Relaxed structures: CuAlGeSe4

In CuAlGeSe4, one Al atom in 5 was replaced by Zn or Hg. All runs used one cell of 35 atoms, in which the atoms and the lattice relaxed.

CuAlGeSe4 (I-4), relaxed in PBEsol (GPAW):
{"group": "I-4", "cell": {"a": 5.465, "c": 10.648}, "sites": [["Al", "2c", 0, 0.5, 0.25], ["Cu", "2a", 0, 0, 0], ["Ge", "2b", 0, 0, 0.5], ["Se", "8g", 0.2309, 0.7323, 0.6336]]}

Zn substituting for Al in CuAlGeSe4 (I-4), 1 in 5, relaxed in PBEsol (GPAW):
{"group": "I-4", "cell": {"a": 12.153, "c": 10.708}, "sites": [["Al", "8g", 0.1006, 0.1996, 0.2498], ["Cu", "2a", 0, 0, 0], ["Cu", "8g", 0.1022, 0.6993, 0.4978], ["Ge", "2b", 0, 0, 0.5], ["Ge", "8g", 0.0962, 0.6999, 0.9997], ["Se", "8g", 0.0386, 0.845, 0.6322], ["Se", "8g", 0.0465, 0.3612, 0.366], ["Se", "8g", 0.0555, 0.3371, 0.8676], ["Se", "8g", 0.062, 0.8545, 0.135], ["Se", "8g", 0.2366, 0.2487, 0.6342], ["Zn", "2d", 0, 0.5, 0.75]]}

Hg substituting for Al in CuAlGeSe4 (I-4), 1 in 5, relaxed in PBEsol (GPAW):
{"group": "I-4", "cell": {"a": 12.197, "c": 10.76}, "sites": [["Al", "8g", 0.1017, 0.1991, 0.2508], ["Cu", "2a", 0, 0, 0], ["Cu", "8g", 0.1032, 0.7012, 0.492], ["Ge", "2b", 0, 0, 0.5], ["Ge", "8g", 0.0955, 0.7024, 0.0032], ["Hg", "2d", 0, 0.5, 0.75], ["Se", "8g", 0.04, 0.8444, 0.6292], ["Se", "8g", 0.0477, 0.361, 0.3652], ["Se", "8g", 0.0605, 0.3262, 0.8771], ["Se", "8g", 0.0609, 0.8565, 0.1379], ["Se", "8g", 0.2348, 0.2523, 0.6359]]}
